Relaxed structures: Be2TiScSi2

In Be2TiScSi2 at 4 GPa, every Ti atom was replaced by Mn, Nb or Ta. Each began in the structure of Be2TiScSi2, and the atoms and the lattice relaxed at 4 GPa within its symmetry.

Be2TiScSi2 (P-3m1), at 4 GPa, relaxed in PBEsol (VASP):
{"group": "P-3m1", "cell": {"a": 3.751, "c": 6.325}, "sites": [["Be", "2d", "1/3", "2/3", 0.2279], ["Sc", "1b", 0, 0, 0.5], ["Si", "2d", "1/3", "2/3", 0.7592], ["Ti", "1a", 0, 0, 0]]}

Be2MnScSi2 (P-3m1), at 4 GPa, relaxed in PBEsol (VASP):
{"group": "P-3m1", "cell": {"a": 3.806, "c": 5.525}, "sites": [["Be", "2d", "1/3", "2/3", 0.2077], ["Mn", "1a", 0, 0, 0], ["Sc", "1b", 0, 0, 0.5], ["Si", "2d", "1/3", "2/3", 0.7906]]}

Be2NbScSi2 (P-3m1), at 4 GPa, relaxed in PBEsol (VASP):
{"group": "P-3m1", "cell": {"a": 3.649, "c": 6.843}, "sites": [["Be", "2d", "1/3", "2/3", 0.2324], ["Nb", "1a", 0, 0, 0], ["Sc", "1b", 0, 0, 0.5], ["Si", "2d", "1/3", "2/3", 0.7517]]}

Be2TaScSi2 (P-3m1), at 4 GPa, relaxed in PBEsol (VASP):
{"group": "P-3m1", "cell": {"a": 3.64, "c": 6.841}, "sites": [["Be", "2d", "1/3", "2/3", 0.2306], ["Sc", "1b", 0, 0, 0.5], ["Si", "2d", "1/3", "2/3", 0.7514], ["Ta", "1a", 0, 0, 0]]}
